LuGa4AlP6 (P3m1)

This crystal was derived from InGa4AlP6 (P3m1; itself made from GaP by substitution) by replacing In by Lu.

r2SCAN: meta-GGA DFT, gave the structure
HSE06: hybrid DFT, relaxed for itself
PBEsol: plane-wave DFT, relaxed for itself

Computing times, on virtual CPUs of a shared AMD EPYC server
Method | k-points | One run
r2SCAN | 8×8×2 | 72 s on 1 CPU
PBEsol | 8×8×2 | 39 s on 1 CPU
r2SCAN+SOC | 8×8×2 | 73 s on 2 CPUs
HISS | 4×4×1 | 81 s on 1 CPU
HSE06 | 4×4×1 | 70 s on 1 CPU
One run is the wall time to compute the 12-atom cell from scratch, at fixed geometry with those k-points, plus any analysis of its bands, orbitals and charges, which differs between methods. Semilocal runs correct the energies, forces and stresses of HISS and HSE06 for a coarse k-mesh, and a single run's time leaves them out.

A machine-learned potential finds that this structure, once disturbed, distorts and gains at least 34 meV per atom. The formation energy's elemental references include orthorhombic P. The HSE06 k-mesh is coarse, which can put its gap about 0.05 eV off.

data_LuGa4AlP6
_symmetry_space_group_name_H-M 'P3m1'
_symmetry_Int_Tables_number 156
_cell_length_a 3.909
_cell_length_b 3.909
_cell_length_c 19.6
_cell_angle_alpha 90
_cell_angle_beta 90
_cell_angle_gamma 120
loop_
_atom_site_label
_atom_site_fract_x
_atom_site_fract_y
_atom_site_fract_z
Al1 0.6667 0.3333 0.8199
P1 0 0 0.1404
P2 0.3333 0.6667 0.3017
P3 0.6667 0.3333 0.4612
P4 0 0 0.6209
P5 0.3333 0.6667 0.781
P6 0.6667 0.3333 0.9406
Ga1 0.3333 0.6667 0.1811
Ga2 0.6667 0.3333 0.3405
Ga3 0 0 0.5002
Ga4 0.3333 0.6667 0.66
Lu1 0 0 0.0025

Property | Method and value
Band gap (eV) | r2SCAN gives 1.44, HSE06 gives 1.83, PBEsol gives 1.09
Formation energy (eV/atom) | r2SCAN gives −0.629, HSE06 gives −0.616, PBEsol gives −0.484
Volume per atom (Å³) | r2SCAN gives 21.61, HSE06 gives 21.77, PBEsol gives 21.39
Harmonic-mean electron mass (m_e) | HSE06 gives 0.863, PBEsol gives 0.722

In r2SCAN the gap is indirect; the valence edge is mainly P p.

At 0 K, r2SCAN finds a vibration that is very soft or unstable.